Relaxed structures from a DFT study of C on O's site in Nb2O5 (C2/c)

They can include metastable forms and reference structures, such as a clean host or a free molecule. Learned potentials proposed many of the starting structures, and made any amorphous part.

A periodic cell (CNb20O49, charge -2), relaxed in r2SCAN:
70
Lattice="6.3972 -7.3394 0.0298 -7.8231 -2.4465 5.3619 -4.9713 -7.3394 -5.4214" pbc="T T T"
Nb -0.578 -13.544 -4.1
Nb -3.528 -11.089 -4.067
C -5.325 -7.151 -4.108
Nb -3.678 -6.196 -4.017
O -1.781 -15.048 -3.367
O -1.753 -10.144 -3.41
O 2.128 -11.933 -2.851
O -4.285 -9.578 -2.86
O -7.092 -10.042 -2.562
O -0.663 -12.505 -2.497
O -0.694 -7.609 -2.515
O -3.239 -11.908 -2.021
O 3.167 -9.395 -1.979
O -3.2 -6.978 -2.031
O -6.046 -12.638 -1.398
Nb -1.416 -11.066 -1.401
Nb -7.813 -8.491 -1.392
Nb -4.23 -8.526 -1.387
Nb -1.43 -6.049 -1.36
Nb -4.298 -13.475 -1.325
Nb 2.121 -10.917 -1.333
O 0.346 -10.208 -1.345
O -6.028 -7.805 -1.288
Nb 2.133 -6.042 -1.34
O 0.354 -5.32 -1.346
O -8.835 -11.889 -0.751
O -2.437 -14.307 -0.683
O -2.452 -9.43 -0.709
O 3.913 -6.967 -0.684
O -2.466 -4.535 -0.699
O -5.004 -14.942 -0.225
O -4.966 -10.053 -0.192
O 1.415 -7.622 -0.199
O -4.982 -5.152 -0.215
O 1.408 -2.707 -0.156
O -7.807 -14.393 0.125
O -7.802 -9.514 0.127
O -1.431 -2.221 0.147
O -1.424 -11.933 0.198
O -1.422 -7.061 0.162
O -10.3 -10.161 0.614
O -3.953 -12.584 0.695
O -3.943 -7.687 0.669
O 2.386 -5.257 0.653
O -3.949 -2.806 0.672
O -6.765 -11.762 1.303
Nb -8.581 -11.017 1.303
Nb -4.993 -11.039 1.336
Nb -2.12 -8.641 1.304
O -6.758 -6.863 1.33
Nb -8.564 -6.152 1.342
Nb -4.977 -6.154 1.308
O -0.369 -4.45 1.33
Nb -2.138 -3.718 1.344
O -0.336 -9.311 1.355
Nb 1.472 -8.559 1.361
O -3.168 -10.136 2.009
O -9.493 -7.679 2.007
O -3.167 -5.253 1.982
O -5.7 -9.503 2.493
O 0.676 -7.063 2.522
O -5.662 -4.634 2.509
O -2.138 -7.601 2.827
O -8.541 -5.133 2.86
O -4.656 -6.981 3.352
O -4.65 -2.093 3.376
O -1.045 -10.229 3.955
Nb -2.834 -6.077 4.01
Nb -5.664 -3.618 4.041
Nb -2.827 -10.929 4.068

A periodic cell (CNb20O49), relaxed in r2SCAN:
70
Lattice="6.3972 -7.3394 0.0298 -7.8231 -2.4465 5.3619 -4.9713 -7.3394 -5.4214" pbc="T T T"
Nb -0.717 -13.481 -4.069
Nb -3.555 -11.037 -4.087
Nb -3.289 -6.194 -4.13
O -1.677 -15.13 -3.398
C 1.194 -13.28 -3.422
O -1.76 -10.128 -3.408
O -4.297 -9.451 -2.965
O 1.785 -12.222 -2.839
O -7.112 -10.101 -2.553
O -0.689 -7.587 -2.584
O -0.951 -12.494 -2.479
O -3.332 -11.798 -1.995
O 3.19 -9.527 -2.032
O -3.14 -7.013 -2.007
Nb -4.272 -13.392 -1.381
O -6.045 -12.667 -1.428
Nb -1.444 -10.982 -1.387
O 0.357 -10.224 -1.369
Nb -7.816 -8.505 -1.401
Nb -4.226 -8.527 -1.396
O 0.383 -5.367 -1.364
Nb 2.102 -10.977 -1.289
O -6.024 -7.825 -1.335
Nb -1.409 -6.099 -1.327
Nb 2.154 -6.077 -1.331
O -8.856 -11.877 -0.775
O -2.42 -14.307 -0.71
O -2.459 -9.408 -0.704
O -2.458 -4.564 -0.726
O 3.998 -6.98 -0.638
O -4.931 -14.961 -0.256
O -4.962 -10.07 -0.22
O 1.467 -7.636 -0.179
O -5 -5.216 -0.232
O 1.411 -2.765 -0.23
O -7.884 -14.345 0.135
O -7.842 -9.538 0.126
O -1.433 -11.906 0.208
O -1.372 -7.074 0.205
O -1.452 -2.164 0.192
O -10.348 -10.266 0.587
O -3.983 -2.86 0.602
O -3.945 -12.603 0.66
O -3.921 -7.717 0.671
O 2.418 -5.236 0.701
O -6.725 -11.832 1.3
Nb -8.492 -11.085 1.28
Nb -4.956 -11.053 1.31
Nb -2.119 -8.638 1.334
O -6.759 -6.924 1.311
Nb -4.967 -6.206 1.306
Nb -8.491 -6.099 1.288
O -0.367 -4.444 1.312
Nb -2.145 -3.737 1.339
O -0.328 -9.337 1.368
Nb 1.462 -8.587 1.376
O -3.153 -10.168 2.002
O -9.583 -7.6 2.002
O -3.186 -5.271 1.961
O -5.706 -4.64 2.441
O -5.664 -9.559 2.518
O 0.758 -7.045 2.494
O -2.128 -7.629 2.858
O -8.468 -5.156 2.853
O -4.657 -7.002 3.339
O -4.657 -2.111 3.354
Nb -2.847 -10.994 4.03
Nb -2.852 -6.088 4.004
Nb -5.678 -3.665 3.977
O -1.077 -10.246 4.132

A periodic cell (CNb20O49, charge +2), relaxed in r2SCAN:
70
Lattice="6.3972 -7.3394 0.0298 -7.8231 -2.4465 5.3619 -4.9713 -7.3394 -5.4214" pbc="T T T"
Nb -3.599 -10.987 -4.053
Nb -0.947 -13.521 -3.978
C 1.07 -12.747 -4.04
O -1.703 -15.182 -3.382
O -1.725 -10.169 -3.385
O 1.734 -12.001 -3.075
O -4.27 -9.435 -2.959
O -7.108 -10.124 -2.538
O -0.755 -7.601 -2.539
O -0.933 -12.588 -2.409
O -3.283 -6.937 -2.072
O -3.294 -11.805 -2.012
O 3.152 -9.535 -2.006
O -6.042 -7.795 -1.451
Nb -4.219 -13.402 -1.416
O -6.046 -12.739 -1.399
Nb 2.126 -11.027 -1.353
Nb -7.83 -8.542 -1.373
Nb -4.258 -8.489 -1.378
Nb -1.443 -10.939 -1.344
O 0.372 -10.259 -1.339
Nb -1.407 -6.104 -1.334
Nb 2.141 -6.115 -1.344
O 0.365 -5.375 -1.334
O -2.377 -14.293 -0.724
O -8.83 -11.982 -0.711
O -2.47 -9.407 -0.713
O -2.494 -4.573 -0.742
O 3.995 -6.97 -0.613
O -4.744 -15.045 -0.319
O -4.999 -10.065 -0.247
O 1.475 -7.634 -0.152
O -4.973 -5.238 -0.235
O 1.399 -2.766 -0.221
O -1.433 -11.894 0.224
O -7.86 -9.542 0.157
O -1.431 -7.074 0.204
O -1.455 -2.177 0.201
O -7.412 -14.459 0.348
O -3.954 -12.609 0.641
O -10.359 -10.273 0.603
O -3.988 -2.891 0.605
O -3.946 -7.726 0.676
O 2.488 -5.175 0.697
Nb -11.126 -8.619 1.22
O -6.735 -11.807 1.32
Nb -8.501 -11.099 1.318
Nb -4.951 -11.053 1.274
O -0.376 -9.367 1.339
O -6.742 -6.914 1.33
Nb -4.963 -6.178 1.336
Nb -8.485 -6.098 1.288
O -0.375 -4.448 1.332
Nb 1.401 -8.671 1.356
Nb -2.162 -8.624 1.357
Nb -2.167 -3.744 1.354
O -3.186 -10.167 2.003
O -9.599 -7.606 1.985
O -3.137 -5.324 2.071
O -5.685 -9.555 2.5
O 0.783 -7.062 2.473
O -5.674 -4.651 2.474
O -8.505 -5.153 2.849
O -2.118 -7.684 2.924
O -4.61 -7.03 3.414
O -4.655 -2.134 3.355
Nb -2.866 -10.996 4.05
Nb -2.825 -6.136 4.048
Nb -5.7 -3.665 4.014
O -1.081 -10.259 4.117

A periodic cell (CNb20O49, charge +4), relaxed in r2SCAN:
70
Lattice="6.3972 -7.3394 0.0298 -7.8231 -2.4465 5.3619 -4.9713 -7.3394 -5.4214" pbc="T T T"
Nb -3.596 -11.001 -4.07
Nb -0.91 -13.503 -4
Nb -3.14 -6.178 -3.709
O -1.738 -10.161 -3.373
O -1.727 -15.095 -3.344
O 2.158 -12.004 -2.869
O -4.263 -9.504 -2.898
O -0.679 -12.52 -2.508
O -7.11 -10.127 -2.488
O -0.765 -7.603 -2.49
O -3.233 -11.901 -2.054
O 3.189 -9.471 -1.991
O -3.286 -7.005 -2.005
Nb -4.191 -13.363 -1.382
Nb -1.367 -10.852 -1.416
Nb -7.855 -8.586 -1.352
O -6.071 -7.813 -1.434
Nb 2.228 -6.107 -1.364
O -6.046 -12.745 -1.308
Nb 2.173 -11.023 -1.306
O 0.396 -10.216 -1.328
Nb -4.343 -8.637 -1.274
Nb -1.259 -6.068 -1.2
O 0.46 -5.316 -1.243
O -8.834 -11.904 -0.687
O -2.439 -9.422 -0.706
O 3.977 -6.987 -0.664
O -2.404 -4.555 -0.699
O -2.634 -14.454 -0.605
O -4.988 -10.159 -0.208
O -4.977 -5.202 -0.228
O 1.413 -2.708 -0.189
O 1.462 -7.599 -0.134
O -5.572 -15.221 -0.007
O -7.686 -14.455 0.066
O -1.433 -11.947 0.124
O -7.801 -9.554 0.192
O -1.361 -2.081 0.239
O -1.369 -7.084 0.284
C -6.783 -15.302 0.407
O -10.367 -10.121 0.616
O -4.002 -12.713 0.697
O -3.943 -7.736 0.663
O 2.507 -5.214 0.725
O -3.928 -2.824 0.663
O -6.774 -6.953 1.244
Nb -8.459 -6.009 1.238
Nb -8.5 -11.065 1.338
O -0.37 -9.392 1.338
Nb -5.02 -6.21 1.296
O -0.365 -4.456 1.343
Nb -2.098 -3.574 1.286
O -6.763 -11.844 1.382
Nb -4.984 -11.127 1.383
Nb -2.145 -8.627 1.388
Nb 1.38 -8.636 1.36
O -3.122 -5.252 1.93
O -3.189 -10.19 1.995
O -9.408 -7.715 2.044
O -5.706 -9.549 2.481
O -5.663 -4.674 2.485
O 0.702 -7.135 2.597
O -2.125 -7.642 2.913
O -8.498 -5.189 2.858
O -4.608 -6.992 3.345
O -4.644 -2.135 3.371
Nb -2.855 -5.87 3.74
Nb -2.846 -10.976 3.997
O -1.083 -10.239 4.003
Nb -5.712 -3.648 4

A periodic cell (CNb20O49, charge -1, atomic moments summing to 0.6 μB), relaxed in r2SCAN:
70
Lattice="6.3972 -7.3394 0.0298 -7.8231 -2.4465 5.3619 -4.9713 -7.3394 -5.4214" pbc="T T T"
Nb -0.693 -13.5 -4.053
Nb -3.535 -11.062 -4.074
C -5.327 -7.11 -4.13
Nb -3.575 -6.152 -4.059
O -1.796 -15.038 -3.374
O -1.741 -10.149 -3.406
O 2.148 -11.95 -2.857
O -4.268 -9.556 -2.87
O -7.098 -10.043 -2.565
O -0.683 -12.525 -2.477
O -0.691 -7.614 -2.516
O -3.227 -11.892 -2.023
O 3.165 -9.411 -1.992
O -3.206 -6.986 -2.028
Nb -4.265 -13.432 -1.364
O -6.042 -12.672 -1.368
Nb -1.419 -11.002 -1.365
O 0.356 -10.222 -1.358
Nb -7.816 -8.504 -1.392
Nb -4.238 -8.518 -1.381
O -6.027 -7.777 -1.392
Nb 2.136 -6.059 -1.352
Nb 2.139 -10.943 -1.338
Nb -1.428 -6.068 -1.347
O 0.354 -5.333 -1.342
O -2.446 -14.312 -0.689
O -8.843 -11.882 -0.749
O -2.446 -9.428 -0.704
O 3.911 -6.98 -0.686
O -2.458 -4.543 -0.692
O -4.982 -14.972 -0.239
O -4.969 -10.048 -0.2
O 1.406 -7.624 -0.194
O -4.979 -5.159 -0.211
O 1.409 -2.706 -0.164
O -7.834 -14.406 0.137
O -7.782 -9.507 0.129
O -1.418 -11.933 0.196
O -1.421 -7.068 0.179
O -1.436 -2.218 0.15
O -10.282 -10.15 0.613
O -3.95 -12.591 0.685
O -3.95 -7.691 0.667
O 2.405 -5.25 0.658
O -3.952 -2.81 0.67
O -6.759 -11.775 1.292
Nb -8.566 -11.032 1.307
Nb -4.987 -11.047 1.325
Nb -2.133 -8.625 1.333
O -6.757 -6.872 1.313
Nb -4.974 -6.153 1.316
Nb -8.553 -6.149 1.333
O -0.36 -4.45 1.348
Nb -2.138 -3.722 1.344
O -0.352 -9.329 1.373
Nb 1.45 -8.584 1.351
O -3.166 -10.14 2.007
O -9.506 -7.681 2.009
O -3.168 -5.254 1.993
O -5.702 -9.512 2.484
O 0.672 -7.06 2.517
O -5.682 -4.623 2.505
O -8.527 -5.13 2.847
O -2.14 -7.609 2.856
O -4.663 -6.983 3.352
O -4.651 -2.087 3.374
O -1.061 -10.216 4.047
Nb -2.848 -6.079 4.027
Nb -5.667 -3.613 4.032
Nb -2.844 -10.943 4.061

A periodic cell (CNb20O49, charge +1, atomic moments summing to 0.7 μB), relaxed in r2SCAN:
70
Lattice="6.3972 -7.3394 0.0298 -7.8231 -2.4465 5.3619 -4.9713 -7.3394 -5.4214" pbc="T T T"
Nb -3.571 -11.005 -4.083
Nb -0.813 -13.472 -4.045
C 1.203 -13.182 -3.473
O -1.684 -15.128 -3.409
O -1.743 -10.151 -3.406
O -4.283 -9.441 -2.974
O 1.782 -12.172 -2.884
O -7.108 -10.099 -2.552
O -0.711 -7.596 -2.581
O -0.978 -12.545 -2.438
O -3.332 -11.795 -1.994
O 3.179 -9.532 -2.034
O -3.183 -6.99 -2.027
Nb -4.252 -13.378 -1.367
O -6.039 -12.706 -1.391
Nb -1.444 -10.966 -1.374
O 0.355 -10.224 -1.379
Nb -7.81 -8.522 -1.392
Nb -4.236 -8.515 -1.392
O -6.022 -7.791 -1.412
Nb -1.399 -6.098 -1.326
Nb 2.157 -6.088 -1.347
O 0.383 -5.367 -1.349
Nb 2.116 -10.935 -1.235
O -8.85 -11.893 -0.767
O -2.425 -14.321 -0.706
O -2.463 -9.413 -0.716
O -2.465 -4.57 -0.727
O 3.979 -6.99 -0.636
O -4.997 -5.227 -0.252
O -4.919 -14.987 -0.238
O -4.978 -10.065 -0.232
O 1.453 -7.63 -0.17
O 1.408 -2.767 -0.238
O -7.864 -14.391 0.136
O -7.822 -9.54 0.131
O -1.422 -11.895 0.216
O -1.383 -7.084 0.2
O -1.459 -2.173 0.187
O -10.321 -10.277 0.583
O -3.998 -2.858 0.603
O -3.935 -12.604 0.657
O -3.928 -7.724 0.659
O 2.433 -5.222 0.712
Nb -11.051 -8.643 1.232
O -6.715 -11.842 1.303
Nb -8.479 -11.106 1.29
Nb -4.952 -11.049 1.298
Nb -2.133 -8.633 1.335
O -6.749 -6.923 1.299
Nb -4.961 -6.195 1.299
Nb -8.475 -6.089 1.291
O -0.364 -4.455 1.329
Nb -2.136 -3.74 1.341
O -0.344 -9.358 1.361
Nb 1.415 -8.57 1.389
O -3.165 -10.169 2.004
O -9.553 -7.606 2.01
O -3.178 -5.275 1.965
O -5.698 -4.639 2.436
O -5.68 -9.562 2.505
O 0.75 -7.049 2.504
O -2.126 -7.638 2.86
O -8.471 -5.151 2.855
O -4.654 -7.011 3.339
O -4.65 -2.11 3.353
Nb -2.835 -10.984 4.034
Nb -2.853 -6.102 4.014
Nb -5.667 -3.666 3.972
O -1.067 -10.249 4.142

A periodic cell (CNb20O49, charge +3, atomic moments summing to 0.9 μB), relaxed in r2SCAN:
70
Lattice="6.3972 -7.3394 0.0298 -7.8231 -2.4465 5.3619 -4.9713 -7.3394 -5.4214" pbc="T T T"
Nb -3.607 -10.989 -4.056
Nb -0.909 -13.498 -4.009
Nb -3.155 -6.168 -3.716
O -1.752 -10.164 -3.365
O -1.722 -15.092 -3.347
O 2.17 -11.982 -2.885
O -4.264 -9.505 -2.903
O -0.674 -12.501 -2.511
O -7.103 -10.13 -2.487
O -0.768 -7.596 -2.498
O -3.24 -11.903 -2.055
O 3.195 -9.455 -1.979
O -3.28 -7.007 -2.001
Nb -4.183 -13.362 -1.375
Nb -1.346 -10.849 -1.428
Nb -7.842 -8.587 -1.36
O -6.061 -7.805 -1.434
Nb 2.224 -6.107 -1.356
O -6.04 -12.751 -1.303
Nb 2.166 -11.037 -1.3
O 0.41 -10.185 -1.313
Nb -4.334 -8.636 -1.257
O 0.454 -5.325 -1.251
Nb -1.272 -6.073 -1.216
O -8.837 -11.91 -0.689
O -2.429 -9.419 -0.71
O 3.979 -6.986 -0.663
O -2.405 -4.551 -0.693
O -2.623 -14.451 -0.609
O -4.971 -10.154 -0.188
O -4.982 -5.204 -0.231
O 1.407 -2.716 -0.193
O 1.465 -7.597 -0.121
O -5.595 -15.259 -0.013
O -7.688 -14.448 0.064
O -1.45 -11.948 0.115
O -7.794 -9.537 0.191
O -1.365 -2.087 0.233
O -1.365 -7.094 0.271
C -6.804 -15.323 0.402
O -10.358 -10.133 0.603
O -4.009 -12.73 0.694
O -3.94 -7.73 0.67
O 2.507 -5.206 0.725
O -3.93 -2.825 0.674
O -6.77 -6.946 1.239
Nb -8.454 -6.016 1.238
Nb -8.529 -11.051 1.318
O -0.367 -9.399 1.346
Nb -5.012 -6.199 1.309
Nb -2.091 -3.581 1.284
O -6.779 -11.828 1.355
Nb -4.998 -11.152 1.398
Nb -2.143 -8.635 1.377
Nb 1.386 -8.645 1.37
O -0.373 -4.477 1.354
O -3.126 -5.25 1.93
O -3.182 -10.189 1.99
O -9.411 -7.701 2.051
O -5.705 -9.552 2.492
O -5.659 -4.668 2.482
O 0.701 -7.143 2.606
O -2.123 -7.634 2.898
O -8.489 -5.185 2.856
O -4.609 -6.995 3.344
O -4.64 -2.133 3.378
Nb -2.847 -5.883 3.746
Nb -2.854 -10.979 3.989
O -1.083 -10.241 4.008
Nb -5.715 -3.649 4.015

A periodic cell (CNb20O49, charge +6), relaxed in r2SCAN:
70
Lattice="6.3972 -7.3394 0.0298 -7.8231 -2.4465 5.3619 -4.9713 -7.3394 -5.4214" pbc="T T T"
O 1.263 -13.712 -4.132
Nb -3.509 -10.896 -4.06
Nb -0.944 -13.509 -3.966
Nb -2.987 -6.516 -3.703
O -1.691 -10.166 -3.37
O -1.756 -15.059 -3.288
O -4.207 -9.369 -2.965
O -1.145 -7.426 -2.741
O -0.69 -12.506 -2.49
O -7.069 -10.073 -2.448
O -3.209 -11.83 -2.013
O 3.181 -9.514 -1.982
O -3.454 -6.851 -1.903
Nb -1.363 -10.891 -1.354
O 0.449 -10.25 -1.389
O -6.079 -7.793 -1.38
Nb -4.187 -13.249 -1.275
O -6.047 -12.712 -1.303
Nb -4.36 -8.614 -1.269
Nb -7.864 -8.541 -1.308
Nb 2.208 -6.088 -1.334
O 0.409 -5.35 -1.28
Nb -1.338 -6.016 -1.22
Nb 2.207 -10.78 -0.875
O -8.786 -11.947 -0.668
O -2.437 -9.411 -0.718
O -2.588 -14.384 -0.6
O 3.985 -6.968 -0.632
O -2.423 -4.493 -0.618
O -4.961 -5.204 -0.307
O 1.437 -2.77 -0.268
O -5.006 -10.133 -0.206
O 1.465 -7.564 -0.077
O -5.189 -14.951 0.075
O -7.456 -14.544 0.088
O -1.415 -11.926 0.184
O -7.782 -9.556 0.21
O -1.367 -7.09 0.228
O -1.4 -2.095 0.259
C -6.4 -15.18 0.399
O -10.33 -10.303 0.493
O -3.955 -12.588 0.702
O -3.94 -7.733 0.669
O 2.556 -5.177 0.734
O -3.966 -2.747 0.8
Nb -8.427 -11.15 1.238
Nb -5.029 -6.203 1.244
O -0.374 -9.404 1.334
Nb -2.15 -8.635 1.346
O -6.78 -6.949 1.263
Nb -8.473 -6.028 1.306
O -6.726 -11.886 1.436
Nb -4.963 -11.05 1.411
O -0.261 -4.446 1.443
Nb -1.952 -3.601 1.393
Nb 1.268 -8.447 1.511
O -3.202 -10.165 2.041
O -3.092 -5.23 1.952
O -9.697 -7.505 2.079
O -5.628 -4.661 2.39
O -5.75 -9.549 2.521
O 0.636 -7.047 2.66
O -2.089 -7.648 2.883
O -8.467 -5.15 2.894
O -4.607 -6.995 3.341
O -4.655 -2.118 3.397
Nb -2.837 -5.951 3.717
Nb -5.711 -3.677 3.927
Nb -2.824 -10.949 4.034
O -1.061 -10.22 4.042

A periodic cell (CNb20O49, charge +5, atomic moments summing to 0.7 μB), relaxed in r2SCAN:
70
Lattice="6.3972 -7.3394 0.0298 -7.8231 -2.4465 5.3619 -4.9713 -7.3394 -5.4214" pbc="T T T"
Nb -1.134 -13.586 -4.497
Nb -3.592 -10.867 -4.013
O -1.695 -15.008 -3.369
O -1.679 -10.244 -3.408
C 0.779 -12.699 -3.041
O 1.849 -12.089 -2.872
O -4.25 -9.415 -2.923
O -0.376 -12.63 -2.589
O -7.062 -10.075 -2.543
O -0.763 -7.664 -2.526
O -3.103 -11.928 -2.058
O 3.149 -9.523 -2.066
O -3.29 -6.943 -2.057
Nb 1.975 -6.071 -1.52
Nb -1.478 -10.827 -1.39
O 0.395 -10.307 -1.431
Nb -7.833 -8.588 -1.405
O -6.057 -7.741 -1.434
O 0.249 -5.339 -1.443
Nb -4.251 -13.366 -1.317
O -6.045 -12.714 -1.347
Nb -4.341 -8.469 -1.291
Nb -1.493 -6.156 -1.298
Nb 2.183 -10.784 -0.999
O 3.976 -7.052 -0.766
O -2.45 -14.363 -0.691
O -8.855 -11.936 -0.727
O -2.41 -9.388 -0.692
O -2.501 -4.564 -0.692
O -4.943 -10.093 -0.272
O -4.993 -14.993 -0.19
O 1.49 -7.578 -0.175
O -4.972 -5.205 -0.239
O 1.403 -2.74 -0.215
O -1.339 -11.972 0.092
O -7.807 -9.552 0.15
O -7.771 -14.525 0.214
O -1.456 -2.229 0.156
O -1.393 -7.065 0.253
O -3.904 -12.618 0.625
O -10.319 -10.214 0.602
O -3.918 -7.728 0.65
O 2.327 -5.249 0.627
O -3.982 -2.779 0.738
Nb -8.355 -6.112 1.142
O -6.717 -11.876 1.285
Nb -8.44 -11.094 1.298
Nb -4.947 -11.091 1.281
O -0.373 -9.368 1.318
Nb -11.007 -8.599 1.274
O -6.681 -6.968 1.309
Nb -4.909 -6.13 1.329
Nb -2.166 -8.624 1.4
Nb 1.302 -8.493 1.423
O -0.306 -4.485 1.42
Nb -2.052 -3.77 1.379
O -9.533 -7.677 1.91
O -3.173 -10.197 1.994
O -3.141 -5.288 2.035
O -5.758 -9.575 2.379
O -5.699 -4.631 2.443
O 0.684 -7.047 2.542
O -8.476 -5.245 2.793
O -2.134 -7.658 2.933
O -4.649 -2.082 3.338
O -4.667 -7.039 3.376
Nb -2.743 -11.15 3.931
Nb -5.651 -3.661 3.981
O -1.057 -10.273 4.104
Nb -2.845 -6.132 4.072

A periodic cell (CNb20O49, charge -2), relaxed in r2SCAN:
70
Lattice="6.3972 -7.3394 0.0298 -7.8231 -2.4465 5.3619 -4.9713 -7.3394 -5.4214" pbc="T T T"
Nb -0.702 -13.529 -4.073
O -5.315 -6.89 -4.074
Nb -3.526 -11.047 -4.04
Nb -3.555 -6.068 -4.044
O -1.722 -15.052 -3.403
O -1.727 -10.148 -3.385
O 2.206 -11.917 -2.934
O -4.242 -9.522 -2.873
O -0.73 -12.498 -2.557
O -7.117 -10.085 -2.538
O -0.681 -7.6 -2.525
O -3.225 -11.865 -2.02
O 3.21 -9.357 -2.049
O -3.207 -6.993 -2.028
Nb -4.247 -13.387 -1.371
O -6.034 -12.69 -1.393
O 0.351 -10.091 -1.379
Nb -7.837 -8.53 -1.384
O -6.049 -7.846 -1.427
Nb -1.419 -6.064 -1.36
Nb -1.338 -10.962 -1.348
Nb -4.241 -8.519 -1.332
Nb 2.148 -6.066 -1.343
O 0.365 -5.333 -1.326
Nb 2.018 -11.159 -1.186
O -2.433 -14.305 -0.711
O -8.839 -11.865 -0.735
O -2.413 -9.438 -0.727
O 3.958 -6.968 -0.657
O -2.417 -4.529 -0.692
C -5.22 -5.317 -0.407
O -4.952 -14.975 -0.256
O -4.941 -10.058 -0.173
O 1.438 -7.604 -0.171
O 1.437 -2.713 -0.155
O -7.787 -14.39 0.171
O -1.463 -11.934 0.204
O -7.811 -9.492 0.157
O -1.389 -7.057 0.168
O -1.424 -2.167 0.199
O -10.338 -10.136 0.647
O -3.967 -12.615 0.66
O -3.896 -7.725 0.656
O 2.457 -5.25 0.722
O -3.948 -2.804 0.675
O -6.779 -11.758 1.265
Nb -8.576 -11.031 1.309
O -0.347 -9.333 1.335
Nb -2.156 -8.598 1.342
Nb -8.489 -6.171 1.309
Nb -4.948 -6.105 1.272
Nb -2.121 -3.715 1.342
Nb -4.984 -11.1 1.36
Nb 1.417 -8.602 1.357
O -6.765 -6.913 1.357
O -0.34 -4.442 1.363
O -3.141 -10.134 1.967
O -9.525 -7.719 1.954
O -3.139 -5.252 1.975
O -5.682 -9.492 2.484
O 0.735 -7.052 2.511
O -5.671 -4.602 2.504
O -2.123 -7.601 2.869
O -8.495 -5.185 2.853
O -4.665 -2.072 3.37
O -4.629 -6.995 3.458
Nb -2.943 -11.033 4.007
O -1.101 -10.256 4.001
Nb -5.738 -3.6 4.029
Nb -2.869 -6.07 4.057

A periodic cell (CNb20O49), relaxed in r2SCAN:
70
Lattice="6.3972 -7.3394 0.0298 -7.8231 -2.4465 5.3619 -4.9713 -7.3394 -5.4214" pbc="T T T"
Nb -0.736 -13.526 -4.098
Nb -3.579 -11.065 -4.07
O -5.335 -6.929 -4.132
Nb -3.59 -6.183 -4.032
O -1.75 -15.053 -3.396
O -1.696 -10.139 -3.43
O -4.222 -9.552 -2.863
O 2.086 -12.05 -2.812
O -0.698 -12.514 -2.601
O -7.076 -10.052 -2.532
O -0.698 -7.611 -2.512
O -3.197 -11.887 -2.036
O 3.154 -9.466 -2.03
O -3.215 -7.017 -2.042
Nb -1.426 -10.872 -1.537
Nb -4.256 -13.398 -1.352
O -6.031 -12.677 -1.354
O 0.359 -10.17 -1.443
Nb -7.842 -8.5 -1.409
O -6.052 -7.788 -1.436
Nb 2.125 -6.073 -1.359
Nb 2.104 -11.009 -1.296
Nb -4.283 -8.515 -1.332
Nb -1.427 -6.117 -1.324
O 0.323 -5.336 -1.329
O -2.386 -14.249 -0.681
O -8.839 -11.852 -0.706
O -2.449 -9.497 -0.662
O 3.923 -7.006 -0.702
O -2.639 -4.684 -0.612
O -4.998 -10.044 -0.186
O 1.41 -7.609 -0.164
O 1.407 -2.704 -0.151
O -4.911 -14.899 -0.135
O -0.663 -12.009 -0.046
C -5.795 -4.995 -0.018
O -7.808 -14.417 0.129
O -1.443 -2.251 0.112
O -7.807 -9.468 0.155
O -1.353 -7.1 0.193
O -3.773 -12.488 0.614
O -3.874 -7.693 0.585
O -10.33 -10.134 0.675
O 2.447 -5.253 0.69
O -3.956 -2.808 0.688
O -6.736 -11.795 1.275
Nb -4.956 -11.069 1.331
Nb -8.495 -11.002 1.28
Nb -8.507 -6.275 1.323
Nb -4.918 -6.1 1.348
O -0.372 -4.467 1.33
O -0.37 -9.35 1.364
Nb -2.163 -8.594 1.354
Nb 1.398 -8.607 1.362
O -6.755 -6.929 1.391
Nb -2.143 -3.686 1.357
O -3.189 -10.123 2.009
O -9.557 -7.689 2.03
O -3.155 -5.226 2.021
O -5.71 -9.535 2.486
O 0.714 -7.074 2.553
O -5.682 -4.611 2.571
O -8.48 -5.09 2.738
O -2.139 -7.585 2.868
O -4.678 -6.984 3.398
O -4.646 -2.059 3.391
Nb -2.866 -10.993 3.985
Nb -2.864 -6.056 4.048
O -1.103 -10.219 4.066
Nb -5.709 -3.597 4.055

A periodic cell (CNb20O49, charge +2), relaxed in r2SCAN:
70
Lattice="6.3972 -7.3394 0.0298 -7.8231 -2.4465 5.3619 -4.9713 -7.3394 -5.4214" pbc="T T T"
Nb -0.732 -13.502 -4.083
Nb -3.628 -11.089 -4.117
O -5.345 -6.927 -4.133
Nb -3.592 -6.199 -4.053
O -1.701 -10.118 -3.468
O -1.744 -15.054 -3.405
O -4.243 -9.556 -2.914
O 2.066 -12.078 -2.773
O -0.717 -12.532 -2.538
O -7.096 -10.057 -2.546
O -0.698 -7.601 -2.525
O -3.205 -11.866 -2.056
O 3.158 -9.421 -2.035
O -3.209 -7.037 -2.045
Nb -1.429 -10.802 -1.67
O 0.337 -10.172 -1.473
Nb -4.225 -13.396 -1.364
Nb -4.27 -8.551 -1.387
Nb -7.806 -8.473 -1.435
O -6.016 -7.754 -1.424
O -6.01 -12.665 -1.343
Nb 2.145 -10.952 -1.343
Nb -1.445 -6.12 -1.314
Nb 2.091 -6.145 -1.301
O 0.32 -5.359 -1.329
O -2.365 -14.235 -0.699
O -8.827 -11.841 -0.727
O -2.425 -9.498 -0.665
O 3.93 -6.992 -0.679
O -2.633 -4.663 -0.64
O -4.982 -10.044 -0.214
O 1.397 -7.652 -0.166
O 1.409 -2.721 -0.19
O -4.907 -14.884 -0.125
O -0.582 -11.994 0.043
O -7.785 -9.435 0.145
C -5.769 -4.857 0.07
O -1.47 -2.249 0.124
O -7.811 -14.396 0.161
O -1.389 -7.114 0.203
O -3.748 -12.485 0.621
O -10.328 -10.133 0.648
O -3.925 -7.687 0.603
O 2.436 -5.268 0.704
O -3.995 -2.849 0.688
Nb -8.462 -10.937 1.241
O -6.72 -11.774 1.28
Nb -4.944 -11.035 1.321
O -6.743 -6.947 1.329
Nb -8.568 -6.26 1.339
O -0.411 -4.486 1.297
O -0.356 -9.374 1.396
Nb -2.12 -8.614 1.371
Nb 1.41 -8.624 1.396
Nb -2.193 -3.717 1.353
Nb -4.943 -6.33 1.538
O -3.17 -10.128 2.005
O -9.576 -7.686 2.035
O -3.194 -5.278 2.008
O -5.684 -9.494 2.47
O 0.706 -7.073 2.545
O -5.667 -4.612 2.521
O -8.486 -5.118 2.76
O -2.181 -7.595 2.884
O -4.64 -2.057 3.388
O -4.741 -6.952 3.461
Nb -2.847 -10.974 4.023
Nb -5.685 -3.615 4.032
O -1.08 -10.229 4.064
Nb -2.817 -6.042 4.074
